Relaxed structures: LaPtGe

Films of LaPtGe with (110) faces were cut to different thicknesses. Each has the bulk's composition, and bare surfaces. Indices refer to the conventional cell of the ordered crystal (I41md). The in-plane lattice was held at the bulk's, and all atoms relaxed.

LaPtGe (I41md), relaxed in PBEsol (VASP):
{"group": "I4_1md", "cell": {"a": 4.245, "c": 14.924}, "sites": [["Ge", "4a", 0, 0, 0.0808], ["La", "4a", 0, 0, 0.5004], ["Pt", "4a", 0, 0, 0.9148]]}

The (110) surface of LaPtGe (I41md), 4.5 Å film, relaxed in PBEsol (VASP):
9
Lattice="8.0432 -0.0004 0 -2.2398 5.5694 0 0 0 16.0012" pbc="T T F"
La 2.757 3.054 6.49
Ge 0.398 5.49 6.686
Pt 4.997 0.537 7.057
La 0 0 8.001
Ge 6.124 2.463 8.001
Pt 0.293 3.353 8.001
Pt 3.978 3.072 8.944
Ge 1.848 1.884 9.315
La 1.864 5.275 9.511

The (110) surface of LaPtGe (I41md), 6.0 Å film, relaxed in PBEsol (VASP):
12
Lattice="8.0432 -0.0004 0 -2.2398 5.5694 0 0 0 17.5018" pbc="T T F"
Ge 0.553 5.124 6.522
La 2.884 2.839 6.711
Pt 5.072 0.327 6.836
Ge 5.908 2.388 7.835
La 0.047 0.042 7.977
Pt 0.155 3.247 8.07
Pt 4.176 3.247 9.432
La 4.068 0.042 9.525
Ge 1.886 2.388 9.667
Pt 1.051 0.327 10.666
La -1.137 2.839 10.791
Ge 4.575 5.123 10.98

The (110) surface of LaPtGe (I41md), 7.5 Å film, relaxed in PBEsol (VASP):
15
Lattice="8.0432 -0.0004 0 -2.2398 5.5694 0 0 0 19.0024" pbc="T T F"
Ge 0.541 5.167 6.507
La 2.891 2.829 6.725
Pt 5.054 0.399 6.769
Ge 5.869 2.395 7.923
La 0.05 0.065 8.026
Pt 0.076 3.274 7.967
La 4.048 0.01 9.501
Ge 1.795 2.34 9.501
Pt 4.163 3.292 9.501
Pt 1.202 0.475 11.035
La -1.039 2.773 10.976
Ge 4.773 5.12 11.08
Pt 5.043 0.427 12.234
La 2.924 2.745 12.277
Ge 0.608 5.001 12.496
